Relaxed structures: WMo3N4

In WMo3N4, one N atom in 16 (next to 3 Mo and 3 W) was replaced by B, C or P. All runs used one cell of 32 atoms, in which the atoms and the lattice relaxed.

B substituting for N (next to 3 Mo and 3 W) in WMo3N4 (P-6m2), 1 in 16, relaxed in PBEsol (VASP):
{"group": "P3m1", "cell": {"a": 5.693, "c": 11.345}, "sites": [["B", "1a", 0, 0, 0.3755], ["Mo", "1c", "2/3", "1/3", 0.0002], ["Mo", "1c", "2/3", "1/3", 0.2483], ["Mo", "1c", "2/3", "1/3", 0.7516], ["Mo", "3d", 0.1666, 0.3331, 0.752], ["Mo", "3d", 0.1666, 0.3333, 0.9998], ["Mo", "3d", 0.1673, 0.3345, 0.2488], ["N", "1a", 0, 0, 0.6199], ["N", "1b", "1/3", "2/3", 0.1152], ["N", "1b", "1/3", "2/3", 0.8776], ["N", "3d", 0.0019, 0.5009, 0.3808], ["N", "3d", 0.3332, 0.1666, 0.1219], ["N", "3d", 0.3334, 0.1667, 0.8793], ["N", "3d", 0.5021, 0.0042, 0.6208], ["W", "1c", "2/3", "1/3", 0.4996], ["W", "3d", 0.1671, 0.3343, 0.5005]]}

P substituting for N (next to 3 Mo and 3 W) in WMo3N4 (P-6m2), 1 in 16, relaxed in PBEsol (VASP):
{"group": "P3m1", "cell": {"a": 5.736, "c": 11.438}, "sites": [["Mo", "1c", "2/3", "1/3", 0.2474], ["Mo", "1c", "2/3", "1/3", 0.7537], ["Mo", "1c", "2/3", "1/3", 0.9993], ["Mo", "3d", 0.1661, 0.3323, 0.9973], ["Mo", "3d", 0.1669, 0.3338, 0.7528], ["Mo", "3d", 0.1778, 0.3555, 0.2412], ["N", "1a", 0, 0, 0.6228], ["N", "1b", "1/3", "2/3", 0.1085], ["N", "1b", "1/3", "2/3", 0.877], ["N", "3d", 0.0043, 0.5022, 0.385], ["N", "3d", 0.3331, 0.1665, 0.8794], ["N", "3d", 0.3355, 0.1678, 0.1205], ["N", "3d", 0.5034, 0.0068, 0.6243], ["P", "1a", 0, 0, 0.369], ["W", "1c", "2/3", "1/3", 0.5014], ["W", "3d", 0.1712, 0.3424, 0.5066]]}
